Monoclinic Li2CuSbS4 from first principles

Li2CuSbS4 was modelled from Cu3SbS4 (Pmn21) by replacing 66.7% of the Cu by Li in an ordered pattern.

PBEsol: plane-wave DFT (VASP), gave the structure
HSE06: hybrid DFT (VASP), at the PBEsol geometry
PET-OMAD-S: machine-learned potential, relaxed for itself
r2SCAN: meta-GGA DFT (VASP), at the PBEsol geometry

Computing times, on virtual CPUs of a shared Intel Xeon server
Method | k-points | One run
PBEsol (VASP) | 4×5×5 | 3.6 min on 6 CPUs
r2SCAN (VASP) | 4×5×5 | 7.7 min on 6 CPUs
r2SCAN-L (VASP) | 4×5×5 | 7.4 min on 6 CPUs
HSE12 (VASP) | 3×3×3 | 16 min on 16 CPUs
HSE06 (VASP) | 3×3×3 | 13 min on 16 CPUs
PET-OMAD-S | n/a | under 1 s on 1 CPU
One run is the wall time to compute the 16-atom cell from scratch, at fixed geometry with those k-points, plus any analysis of its bands, orbitals and charges, which differs between methods.

Spin-orbit coupling is left out of the properties listed below, though the crystal holds Sb. The formation energy's elemental references include the S8 molecule.

Monoclinic, Pc (No. 7), with a = 6.330 Å, b = 6.648 Å, c = 10.058 Å, β = 128.8°
S 2a (0.369, 0.167, 0.9883), 2a (0.886, 0.188, 0.5090), 2a (0.137, 0.352, 0.2550), 2a (0.608, 0.669, 0.2484)
Li 2a (0.998, 0.158, 0.0029), 2a (0.744, 0.331, 0.2458)
Cu 2a (0.254, 0.674, 0.2504)
Sb 2a (0.500, 0.172, 0.5001)

Li has 4 S at 2.40 to 2.46 Å; Cu has 4 S at 2.25 to 2.28 Å; Sb has 4 S at 2.38 to 2.39 Å.

At 0 K, PET-OMAD-S finds no imaginary vibration in a supercell of 64 atoms.

Property | Method and value
Band gap (eV) | PBEsol gives 0.94, HSE06 gives 2.07, r2SCAN gives 1.21
Formation energy (eV/atom) | PBEsol gives −0.651, PET-OMAD-S gives −0.652
Volume per atom (Å³) | PBEsol gives 20.61, PET-OMAD-S gives 20.59
Bulk modulus (GPa) | PET-OMAD-S gives 39
Harmonic-mean electron mass (m_e) | PBEsol gives 0.329, r2SCAN gives 0.422
Harmonic-mean hole mass (m_e) | PBEsol gives 0.80, r2SCAN gives 0.96

In PBEsol the gap is direct; the valence edge is mainly Cu d and S p; the conduction edge is mainly S p and Sb s.